Relaxed structures: Ag2SnS2Se

Films of Ag2SnS2Se with (100) faces were cut to different thicknesses. Each has the bulk's composition, and bare surfaces. Indices refer to the conventional cell of the ordered crystal (Cmc21). The in-plane lattice was held at the bulk's, and all atoms relaxed.

Ag2SnS2Se (Cmc21), relaxed in r2SCAN+D3(BJ):
{"group": "Cmc2_1", "cell": {"a": 12.283, "b": 7.177, "c": 6.837}, "sites": [["Ag", "8b", 0.1743, 0.1461, 0.4995], ["S", "8b", 0.1636, 0.1788, 0.1343], ["Se", "4a", 0, 0.3286, 0.6542], ["Sn", "4a", 0, 0.328, 0.0369]]}

The (100) surface of Ag2SnS2Se (Cmc21), 6.1 Å film, relaxed in HSE06:
12
Lattice="6.8702 0 0 0 7.2799 0 0 0 17.2673" pbc="T T F"
S 1.095 2.027 6.531
S 4.53 5.253 6.531
Ag 3.018 3.409 6.757
Ag 6.454 3.871 6.757
Sn 0.47 1.072 8.634
Se 4.759 1.327 8.634
Se 1.324 5.953 8.634
Sn 3.905 6.207 8.634
Ag 3.018 3.409 10.511
Ag 6.454 3.871 10.511
S 1.095 2.027 10.736
S 4.53 5.253 10.736

The (100) surface of Ag2SnS2Se (Cmc21), 6.1 Å film, relaxed in PBEsol:
12
Lattice="6.8084 0 0 0 7.116 0 0 0 17.2673" pbc="T T F"
S 1.052 2.067 6.549
S 4.457 5.049 6.549
Ag 3.153 3.091 7.021
Ag 6.557 4.025 7.021
Sn 0.365 1.113 8.634
Se 4.56 1.348 8.634
Se 1.156 5.768 8.634
Sn 3.769 6.003 8.634
Ag 3.153 3.091 10.247
Ag 6.557 4.025 10.247
S 1.052 2.067 10.719
S 4.457 5.049 10.719

The (100) surface of Ag2SnS2Se (Cmc21), 6.1 Å film, relaxed in r2SCAN:
12
Lattice="6.8689 0 0 0 7.2305 0 0 0 17.2673" pbc="T T F"
S 1.07 2.056 6.559
S 4.505 5.175 6.559
Ag 3.135 3.221 6.965
Ag 6.57 4.01 6.965
Sn 0.388 1.085 8.634
Se 4.654 1.349 8.634
Se 1.22 5.882 8.634
Sn 3.823 6.145 8.634
Ag 3.135 3.221 10.302
Ag 6.57 4.01 10.302
S 1.07 2.056 10.708
S 4.505 5.175 10.708

The (100) surface of Ag2SnS2Se (Cmc21), 6.1 Å film, relaxed in r2SCAN+D3(BJ):
12
Lattice="6.836 0 0 0 7.1771 0 0 0 17.2673" pbc="T T F"
S 1.061 2.026 6.552
S 4.479 5.151 6.552
Ag 3.134 3.179 6.964
Ag 6.552 3.998 6.964
Sn 0.38 1.08 8.634
Se 4.618 1.355 8.634
Se 1.2 5.822 8.634
Sn 3.798 6.097 8.634
Ag 3.134 3.179 10.303
Ag 6.552 3.998 10.303
S 1.061 2.026 10.715
S 4.479 5.151 10.715

The (100) surface of Ag2SnS2Se (Cmc21), 12.2 Å film, relaxed in HSE06:
24
Lattice="6.8702 0 0 0 7.2799 0 0 0 23.3738" pbc="T T F"
S 0.908 2.016 6.451
S 4.343 5.264 6.451
Ag 2.724 3.525 6.601
Ag 6.159 3.755 6.601
Se 4.671 1.247 8.547
Se 1.236 6.033 8.547
Sn 0.402 1.179 8.645
Sn 3.837 6.101 8.645
S 1.1 2.344 10.581
S 4.535 4.936 10.581
Ag 3.652 2.528 10.717
Ag 0.217 4.752 10.717
Ag 0.217 1.112 12.656
Ag 3.652 6.168 12.656
S 4.535 1.296 12.792
S 1.1 5.984 12.792
Sn 3.837 2.461 14.729
Sn 0.402 4.819 14.729
Se 1.236 2.393 14.827
Se 4.671 4.886 14.827
Ag 6.159 0.115 16.773
Ag 2.724 7.165 16.773
S 4.343 1.624 16.923
S 0.908 5.656 16.923

The (100) surface of Ag2SnS2Se (Cmc21), 12.2 Å film, relaxed in PBEsol:
24
Lattice="6.8084 0 0 0 7.116 0 0 0 23.3738" pbc="T T F"
S 1.012 2.011 6.648
S 4.416 5.105 6.648
Ag 2.947 3.289 6.997
Ag 6.351 3.827 6.997
Se 4.523 1.333 8.51
Se 1.119 5.783 8.51
Sn 0.318 1.128 8.786
Sn 3.722 5.988 8.786
Ag 3.506 2.51 10.629
Ag 0.101 4.606 10.629
S 1.029 2.283 10.75
S 4.434 4.833 10.75
S 4.434 1.275 12.624
S 1.029 5.841 12.624
Ag 0.101 1.048 12.744
Ag 3.506 6.068 12.744
Sn 3.722 2.43 14.588
Sn 0.318 4.686 14.588
Se 1.119 2.225 14.864
Se 4.523 4.891 14.864
Ag 6.351 0.269 16.377
Ag 2.947 6.847 16.377
S 4.416 1.547 16.726
S 1.012 5.57 16.726

The (100) surface of Ag2SnS2Se (Cmc21), 12.2 Å film, relaxed in r2SCAN:
24
Lattice="6.8689 0 0 0 7.2305 0 0 0 23.3738" pbc="T T F"
S 0.975 2.014 6.537
S 4.41 5.216 6.537
Ag 2.862 3.421 6.797
Ag 6.296 3.809 6.797
Se 4.616 1.301 8.522
Se 1.182 5.929 8.522
Sn 0.355 1.142 8.692
Sn 3.789 6.089 8.692
S 1.061 2.286 10.651
Ag 3.585 2.572 10.671
Ag 0.151 4.659 10.671
S 4.495 4.945 10.651
Ag 0.151 1.043 12.703
S 4.495 1.33 12.722
S 1.061 5.901 12.722
Ag 3.585 6.187 12.703
Sn 3.789 2.473 14.681
Sn 0.355 4.757 14.681
Se 1.182 2.314 14.852
Se 4.616 4.917 14.852
Ag 6.296 0.194 16.577
Ag 2.862 7.037 16.577
S 4.41 1.601 16.837
S 0.975 5.63 16.837

The (100) surface of Ag2SnS2Se (Cmc21), 12.2 Å film, relaxed in r2SCAN+D3(BJ):
24
Lattice="6.836 0 0 0 7.1771 0 0 0 23.3738" pbc="T T F"
S 0.991 1.997 6.573
S 4.409 5.18 6.573
Ag 2.934 3.325 6.894
Ag 6.352 3.852 6.894
Se 4.566 1.32 8.532
Se 1.148 5.857 8.532
Sn 0.329 1.122 8.706
Sn 3.747 6.055 8.706
S 1.035 2.241 10.675
Ag 3.534 2.588 10.666
Ag 0.116 4.589 10.666
S 4.453 4.936 10.675
Ag 0.116 1 12.708
S 4.453 1.348 12.699
S 1.035 5.829 12.699
Ag 3.534 6.177 12.708
Sn 3.747 2.467 14.667
Sn 0.329 4.71 14.667
Se 1.148 2.268 14.842
Se 4.566 4.909 14.842
Ag 6.352 0.263 16.48
Ag 2.934 6.914 16.48
S 4.409 1.592 16.8
S 0.991 5.585 16.8

The (100) surface of Ag2SnS2Se (Cmc21), 18.3 Å film, relaxed in HSE06:
36
Lattice="6.8702 0 0 0 7.2799 0 0 0 29.4803" pbc="T T F"
S 0.844 2.014 6.396
S 4.279 5.266 6.396
Ag 2.654 3.532 6.543
Ag 6.089 3.748 6.543
Se 4.608 1.246 8.491
Se 1.172 6.034 8.491
Sn 0.338 1.177 8.589
Sn 3.774 6.103 8.589
S 1.034 2.346 10.523
S 4.469 4.934 10.523
Ag 3.581 2.531 10.657
Ag 0.146 4.749 10.657
Ag 0.139 1.085 12.575
Ag 3.574 6.195 12.575
S 4.468 1.303 12.729
S 1.033 5.977 12.729
Se 1.209 2.446 14.74
Sn 3.828 2.376 14.74
Se 4.644 4.834 14.74
Sn 0.393 4.904 14.74
S 4.468 1.303 16.752
S 1.033 5.977 16.752
Ag 0.139 1.085 16.905
Ag 3.574 6.195 16.905
Ag 3.581 2.531 18.823
Ag 0.146 4.749 18.823
S 1.034 2.346 18.957
S 4.469 4.934 18.957
Sn 0.338 1.177 20.891
Sn 3.774 6.103 20.891
Se 4.608 1.246 20.989
Se 1.172 6.034 20.989
Ag 2.654 3.532 22.937
Ag 6.089 3.748 22.937
S 0.844 2.014 23.085
S 4.279 5.266 23.085

The (100) surface of Ag2SnS2Se (Cmc21), 18.3 Å film, relaxed in PBEsol:
36
Lattice="6.8084 0 0 0 7.116 0 0 0 29.4803" pbc="T T F"
S 0.986 2.01 6.62
S 4.39 5.106 6.62
Ag 2.924 3.286 6.966
Ag 6.329 3.83 6.966
Se 4.498 1.33 8.541
Se 1.094 5.786 8.541
Sn 0.3 1.138 8.765
Sn 3.704 5.978 8.765
S 1.007 2.31 10.719
Ag 3.491 2.476 10.684
Ag 0.087 4.64 10.684
S 4.411 4.807 10.719
Ag 0.032 1.034 12.636
Ag 3.437 6.082 12.636
S 4.373 1.264 12.703
S 0.969 5.852 12.703
Se 1.078 2.3 14.74
Sn 3.705 2.33 14.74
Sn 0.301 4.787 14.74
Se 4.482 4.816 14.74
Ag 0.032 1.034 16.844
S 4.373 1.264 16.778
S 0.969 5.852 16.778
Ag 3.437 6.082 16.844
S 1.007 2.31 18.761
Ag 3.491 2.476 18.796
Ag 0.087 4.64 18.796
S 4.411 4.807 18.761
Sn 0.3 1.138 20.716
Sn 3.704 5.978 20.716
Se 4.498 1.33 20.94
Se 1.094 5.786 20.94
Ag 2.924 3.286 22.514
Ag 6.329 3.83 22.514
S 0.986 2.01 22.86
S 4.39 5.106 22.86

The (100) surface of Ag2SnS2Se (Cmc21), 18.3 Å film, relaxed in r2SCAN:
36
Lattice="6.8689 0 0 0 7.2305 0 0 0 29.4803" pbc="T T F"
S 0.923 2.012 6.479
S 4.357 5.219 6.479
Ag 2.798 3.434 6.731
Ag 6.233 3.797 6.731
Se 4.576 1.296 8.499
Se 1.142 5.934 8.499
Sn 0.317 1.148 8.643
Sn 3.751 6.082 8.643
S 1.024 2.309 10.591
S 4.458 4.921 10.591
Ag 3.551 2.547 10.665
Ag 0.116 4.684 10.665
Ag 0.086 1.036 12.592
Ag 3.52 6.195 12.592
S 4.442 1.313 12.718
S 1.007 5.918 12.718
Se 1.152 2.38 14.74
Sn 3.777 2.378 14.74
Sn 0.342 4.852 14.74
Se 4.586 4.85 14.74
S 4.442 1.313 16.763
S 1.007 5.918 16.763
Ag 0.086 1.036 16.888
Ag 3.52 6.195 16.888
Ag 3.551 2.547 18.815
Ag 0.116 4.684 18.815
S 1.024 2.309 18.889
S 4.458 4.921 18.889
Sn 0.317 1.148 20.837
Sn 3.751 6.082 20.837
Se 4.576 1.296 20.981
Se 1.142 5.934 20.981
Ag 2.798 3.434 22.749
Ag 6.233 3.797 22.749
S 0.923 2.012 23.002
S 4.357 5.219 23.002

The (100) surface of Ag2SnS2Se (Cmc21), 18.3 Å film, relaxed in r2SCAN+D3(BJ):
36
Lattice="6.836 0 0 0 7.1771 0 0 0 29.4803" pbc="T T F"
S 0.956 1.996 6.539
S 4.374 5.181 6.539
Ag 2.898 3.327 6.858
Ag 6.316 3.85 6.858
Se 4.536 1.316 8.532
Se 1.118 5.861 8.532
Sn 0.302 1.128 8.677
Sn 3.72 6.049 8.677
S 1.007 2.265 10.636
S 4.425 4.912 10.636
Ag 3.51 2.563 10.685
Ag 0.092 4.614 10.685
Ag 0.052 0.998 12.618
Ag 3.47 6.179 12.618
S 4.401 1.326 12.721
S 0.983 5.851 12.721
Se 1.117 2.337 14.74
Sn 3.73 2.378 14.74
Sn 0.312 4.799 14.74
Se 4.535 4.84 14.74
S 4.401 1.326 16.76
S 0.983 5.851 16.76
Ag 0.052 0.998 16.862
Ag 3.47 6.179 16.862
S 1.007 2.265 18.844
Ag 3.51 2.563 18.795
Ag 0.092 4.614 18.795
S 4.425 4.912 18.844
Sn 0.302 1.128 20.803
Sn 3.72 6.049 20.803
Se 4.536 1.316 20.948
Se 1.118 5.861 20.948
Ag 2.898 3.327 22.622
Ag 6.316 3.85 22.622
S 0.956 1.996 22.941
S 4.374 5.181 22.941
